Orthorhombic LaSc6AlN8 from first principles

This crystal was built from YSc6InN8 (Pmm2; itself made from ScN by substitution) by replacing In by Al, then replacing Y by La.

How was it computed?
The geometry is from PBE (VASP, 520 eV cutoff) under symmetry constraints. Values from the machine-learned potential MACE-MPA-0 follow a separate relaxation.

Computing times, on virtual CPUs of a shared server
Method | k-points | One run
PBE (VASP) | 10×7×3 | 2.8 min on 8 CPUs
MACE-MPA-0 | n/a | under 1 s on 1 CPU
One run is the wall time to compute the 16-atom cell from scratch, at fixed geometry with those k-points, plus any analysis of its bands, orbitals and charges, which differs between methods.

A machine-learned potential finds that this structure, once disturbed, distorts and gains at least 32 meV per atom. The density of states is a broadened average over interpolated bands, and can be 20% or more from the value at the Fermi level itself.

What does the calculation predict?
Property | Method and value
Formation energy (eV/atom) | PBE gives −1.595, MACE-MPA-0 gives −1.643
Volume per atom (Å³) | PBE gives 12.14, MACE-MPA-0 gives 12.10
Density of states within 0.4 eV of E_F (states/eV per atom) | PBE gives 0.05

It has no band gap in PBE, and the states at the Fermi level are mainly N p and Sc d.

What is known of its stability?
At 0 K, MACE-MPA-0 finds it unstable, with imaginary vibration at the zone centre (down to 226i cm⁻¹).

Where are the atoms?
data_LaSc6AlN8
_symmetry_space_group_name_H-M 'Pmm2'
_symmetry_Int_Tables_number 25
_cell_length_a 3.22
_cell_length_b 4.563
_cell_length_c 13.224
_cell_angle_alpha 90
_cell_angle_beta 90
_cell_angle_gamma 90
loop_
_atom_site_label
_atom_site_fract_x
_atom_site_fract_y
_atom_site_fract_z
N1 0 0.5 0.9941
N2 0.5 0 0.8819
N3 0 0.5 0.7743
N4 0.5 0 0.6498
N5 0 0.5 0.5265
N6 0.5 0 0.3499
N7 0 0.5 0.2411
N8 0.5 0 0.1152
Sc1 0 0 0.9928
Sc2 0 0 0.7631
Sc3 0.5 0.5 0.6453
Sc4 0.5 0.5 0.3487
Sc5 0 0 0.2334
Sc6 0.5 0.5 0.1081
La1 0 0 0.4996
Al1 0.5 0.5 0.8761